Crystal record: Li2CdGeSe2S2 (P1)

Li2CdGeSe2S2 was modelled from Cu2ZnGeSe4 (I-4) by replacing Zn by Cd, then replacing 50% of the Se by S in an ordered pattern, then replacing Cu by Li.

How was it computed?
We optimised the atoms and lattice with plane-wave HSE06 in our DFT code. For comparison we relaxed it with r2SCAN (our DFT code) and the machine-learned potential MACE-MPA-0.

Computing times, on virtual CPUs of a shared AMD EPYC server
Method | k-points | One run
HSE06 (our DFT code) | 3×3×4 | 1.9 min on 1 CPU
r2SCAN (our DFT code) | 5×5×7 | 3 min on 1 CPU
LAK (VASP) | 5×5×7 | not given
M06 (VASP) | 3×3×4 | not given
MACE-MPA-0 | n/a | under 1 s on 1 CPU
One run is the wall time to compute the 8-atom cell from scratch, at fixed geometry with those k-points, plus any analysis of its bands, orbitals and charges, which differs between methods. Semilocal runs correct the energies, forces and stresses of HSE06 (our DFT code) for a coarse k-mesh, and a single run's time leaves them out.

The formation energy's elemental references include the S8 molecule. The HSE06 k-mesh is coarse, which can put its gap about 0.05 eV off.

Where are the atoms?
The crystal is triclinic (P1). Its primitive cell in JSON:
{"lattice_angstrom": [[-2.8897, 2.9401, 5.5261], [2.9165, -2.8629, 5.5027], [2.8892, 2.8623, -5.489]], "species": ["Li", "Li", "Cd", "Ge", "S", "S", "Se", "Se"], "fractional": [[0.9757, 0.0009, 0.9764], [0.2544, 0.7292, 0.4841], [0.5138, 0.5002, 0.0139], [0.7529, 0.2616, 0.5144], [0.8742, 0.3616, 0.9652], [0.6469, 0.6045, 0.5212], [0.3891, 0.9143, 0.0423], [0.0931, 0.1276, 0.4825]]}

What is known of its stability?
At 0 K, HSE06 finds no imaginary vibration at the zone centre.

What does the calculation predict?
Property | HSE06 | r2SCAN | MACE-MPA-0
Band gap (eV) | 3.19 | 2.62 | n/a
Formation energy (eV/atom) | −0.917 | −0.947 | −0.813
Volume per atom (Å³) | 23.22 | 23.18 | 23.96
Bulk modulus (GPa) | n/a | n/a | 31
Harmonic-mean hole mass (m_e) | n/a | 0.65 | n/a
Shear modulus (GPa) | n/a | n/a | 15

In HSE06 the gap is direct.